Relaxed structures: MgZnO2

One point defect at a time was put into MgZnO2: Mg vacancy (site 2 of 3); Zn vacancy (site 2 of 3); Li interstitial. The perfect cell has 36 atoms. Its lattice was held, and the atoms relaxed.

MgZnO2 (Cm), relaxed in PBE (Quantum ESPRESSO):
{"group": "Cm", "cell": {"a": 11.864, "b": 3.3, "c": 7.741, "beta": 104.09}, "sites": [["Mg", "2a", 0.1102, 0, 0.2192], ["Mg", "2a", 0.2235, 0.5, 0.943], ["Mg", "2a", 0.2791, 0.5, 0.552], ["O", "2a", 0.0976, 0.5, 0.0733], ["O", "2a", 0.1531, 0.5, 0.6826], ["O", "2a", 0.259, 0, 0.4056], ["O", "2a", 0.3152, 0, 0.0156], ["O", "2a", 0.4274, 0.5, 0.7391], ["O", "2a", 0.4836, 0.5, 0.349], ["Zn", "2a", 0.057, 0, 0.6118], ["Zn", "2a", 0.3872, 0, 0.278], ["Zn", "2a", 0.4465, 0, 0.8914]]}

A neutral Mg vacancy (site 2 of 3) in MgZnO2 (Cm), 36-atom cell, spin-polarized, relaxed in PBE (Quantum ESPRESSO):
35
Lattice="-5.9322 -4.95 -0.0261 5.9322 -4.95 0.0261 -1.9176 0 7.4993" pbc="T T T"
O 3.733 -6.597 0.131
O -2.222 -4.95 0.116
O 3.733 -3.303 0.131
O 1.02 -4.95 0.549
O 1.019 -8.243 0.551
O 1.019 -1.657 0.551
Mg 0.861 -6.582 1.641
Mg -5.001 -4.95 1.617
Mg 0.861 -3.318 1.641
Zn -1.878 -8.286 2.101
Zn -1.877 -4.95 2.097
Zn -1.878 -1.614 2.101
O -0.871 -6.609 2.617
O 5.109 -4.95 2.622
O -0.871 -3.291 2.617
O 2.321 -6.789 2.904
O 2.321 -3.111 2.904
O -3.627 -4.95 3.05
Mg -3.689 -6.602 4.153
Mg -3.689 -3.298 4.153
Zn -6.459 -4.95 4.544
Zn -0.495 -6.605 4.579
Zn -0.495 -3.295 4.579
O 0.493 -8.252 5.128
O 0.493 -1.648 5.128
O 0.29 -4.95 5.206
O -2.289 -6.609 5.553
O -2.289 -3.291 5.553
O 3.805 -4.95 5.711
Zn -2.342 -8.245 6.684
Zn -2.332 -4.95 6.682
Zn -2.342 -1.655 6.684
Mg -5.084 -6.605 7.063
Mg 0.866 -4.95 7.078
Mg -5.084 -3.295 7.063

A neutral Zn vacancy (site 2 of 3) in MgZnO2 (Cm), 36-atom cell, spin-polarized, relaxed in PBE (Quantum ESPRESSO):
35
Lattice="-5.9322 -4.95 -0.0261 5.9322 -4.95 0.0261 -1.9176 0 7.4993" pbc="T T T"
O 3.732 -6.6 0.129
O -2.221 -4.911 0.144
O 3.711 -3.339 0.17
O 1.071 -1.65 0.518
O 1.011 -8.245 0.564
O 1.011 -4.955 0.564
Mg -5.024 -4.961 1.602
Mg 0.909 -3.289 1.628
Mg 0.875 -6.6 1.674
Zn -1.857 -8.258 2.098
Zn -1.857 -4.942 2.098
Zn -1.878 -1.65 2.074
O -0.935 -6.6 2.451
O 5.08 -4.964 2.627
O -0.852 -3.286 2.6
O -3.627 -4.942 3.013
O 2.306 -3.308 3.039
O 2.3 -6.6 3.055
Mg -3.669 -6.6 4.095
Mg -3.687 -3.297 4.125
Mg 2.245 -4.953 4.151
Zn -6.442 -4.934 4.546
Zn -0.51 -3.316 4.572
O 0.464 -1.65 5.073
O 0.596 -4.744 5.188
O -5.336 -3.506 5.161
O -2.27 -3.294 5.531
O 3.662 -4.956 5.557
O -2.604 -6.6 5.73
Zn -2.335 -8.269 6.686
Zn -2.335 -4.931 6.686
Zn -2.319 -1.65 6.681
Mg -4.998 -6.6 7.008
Mg 0.83 -4.974 7.104
Mg -5.103 -3.276 7.078

A neutral Li interstitial in MgZnO2 (Cm), 36-atom cell, relaxed in PBE (Quantum ESPRESSO):
37
Lattice="-5.9322 -4.95 -0.0261 5.9322 -4.95 0.0261 -1.9176 0 7.4993" pbc="T T T"
O 3.674 -6.6 0.09
O -2.222 -4.941 0.089
O 3.71 -3.309 0.115
O 1.006 -8.25 0.568
O 1.006 -4.95 0.568
O 1.033 -1.65 0.567
Mg -5.056 -4.952 1.624
Mg 0.876 -3.298 1.65
Mg 0.921 -6.6 1.679
Zn -1.835 -1.65 1.95
Zn -1.868 -8.241 2.069
Zn -1.868 -4.959 2.069
O -0.839 -6.6 2.612
O -0.876 -3.28 2.633
O 5.057 -4.97 2.659
O -3.654 -4.968 3.018
O 2.278 -3.282 3.045
O 2.402 -6.6 3.128
Mg -3.711 -6.6 4.126
Mg 2.207 -4.885 4.148
Mg -3.725 -3.365 4.122
Li -1.926 -1.65 4.365
Zn -0.553 -6.6 4.589
Zn -6.319 -4.824 4.557
Zn -0.387 -3.426 4.583
O 0.443 -1.65 5.101
O 0.534 -8.186 5.158
O 0.534 -5.014 5.158
O -2.318 -6.6 5.541
O 3.687 -5.025 5.491
O -2.245 -3.225 5.465
Zn -2.348 -8.27 6.671
Zn -2.348 -4.93 6.671
Zn -2.354 -1.65 6.779
Mg -5.083 -6.6 7.039
Mg 0.819 -4.941 7.101
Mg -5.113 -3.309 7.075
